Tetragonal LiNaAl2S4 from first principles

LiNaAl2S4 was derived from LiAgAl2S4 (I-4) by replacing Ag by Na.

The geometry is from r2SCAN (our DFT code, 500 eV cutoff) under symmetry constraints. Single-point runs followed with the hybrid HSE06 (VASP). Values from PBEsol (our DFT code) follow a separate relaxation.

Computing times, on virtual CPUs of a shared AMD EPYC server
Method | k-points | One run
r2SCAN (our DFT code) | 7×7×7 | 72 s on 1 CPU
PBEsol (our DFT code) | 7×7×7 | 44 s on 1 CPU
DSH (VASP) | 4×4×4 | not given
HSE06 (VASP) | 4×4×4 | not given
One run is the wall time to compute the 8-atom cell from scratch, at fixed geometry with those k-points, plus any analysis of its bands, orbitals and charges, which differs between methods. One run of DSH (VASP) leaves out the run for its permittivity.

The formation energy's elemental references include the S8 molecule.

The crystal is tetragonal (I-4). Its primitive cell in JSON:
{"lattice_angstrom": [[-2.9745, 2.9745, 4.8347], [2.9745, -2.9745, 4.8347], [2.9745, 2.9745, -4.8347]], "species": ["Li", "Al", "Al", "S", "S", "S", "S", "Na"], "fractional": [[0.0, 0.0, 0.0], [0.5, 0.5, 0.0], [0.75, 0.25, 0.5], [0.4171, 0.8792, 0.0619], [0.1208, 0.1827, 0.5378], [0.8173, 0.3552, 0.9381], [0.6448, 0.5829, 0.4622], [0.25, 0.75, 0.5]]}

Property | Method and value
Band gap (eV) | r2SCAN gives 4.25, HSE06 gives 4.88, PBEsol gives 3.69
Formation energy (eV/atom) | r2SCAN gives −1.449, PBEsol gives −1.239
Volume per atom (Å³) | r2SCAN gives 21.39, PBEsol gives 21.13
Mean static permittivity | r2SCAN gives 6.7, PBEsol gives 7.2
Bulk modulus (GPa) | PBEsol gives 41
Harmonic-mean electron mass (m_e) | r2SCAN gives 0.517, PBEsol gives 0.581

In r2SCAN the valence edge is mainly S p; the conduction edge is mainly Al p and Li p.

At 0 K, r2SCAN finds no imaginary vibration at the zone centre.